Crystal record: PtSi4 (P4/nbm)

The starting structure is that of PtPb4 (P4/nbm), with Pb replaced by Si.

How was it computed?
PBE: plane-wave DFT (Quantum ESPRESSO), gave the structure
PET-OMat-S: machine-learned potential, relaxed for itself

Computing times, on virtual CPUs of a shared server
Method | k-points | One run
PBE (Quantum ESPRESSO) | 6×6×7 | 1.9 min on 2 CPUs
PET-OMat-S | n/a | under 1 s on 1 CPU
One run is the wall time to compute the 10-atom cell from scratch, at fixed geometry with those k-points, plus any analysis of its bands, orbitals and charges, which differs between methods.

The density of states is a broadened average over interpolated bands, and can be 20% or more from the value at the Fermi level itself.

Where are the atoms?
The crystal is tetragonal (P4/nbm). Its primitive cell in POSCAR format:
PtSi4
1.0
5.7501 0 0
0 5.7501 0
0 0 4.6177
Si Pt
8 2
Direct
0.6584 0.8416 0.2739
0.8416 0.3416 0.2739
0.1584 0.3416 0.7261
0.8416 0.6584 0.7261
0.6584 0.1584 0.7261
0.3416 0.8416 0.7261
0.3416 0.1584 0.2739
0.1584 0.6584 0.2739
0.5 0.5 0
0 0 0

What is known of its stability?
At 0 K, PBE finds no imaginary vibration at the zone centre.

What does the calculation predict?
Property | PBE | PET-OMat-S
Formation energy (eV/atom) | −0.112 | −0.142
Volume per atom (Å³) | 15.27 | 15.38
Bulk modulus (GPa) | n/a | 127
Density of states at E_F (states/eV per atom) | 0.29 | n/a
Highest phonon at Γ (cm⁻¹) | 347 | 350

It has no band gap in PBE. With 8×8×9 k-points in place of 6×6×7, PBE gives a density of states at E_F of 0.32 states/eV per atom.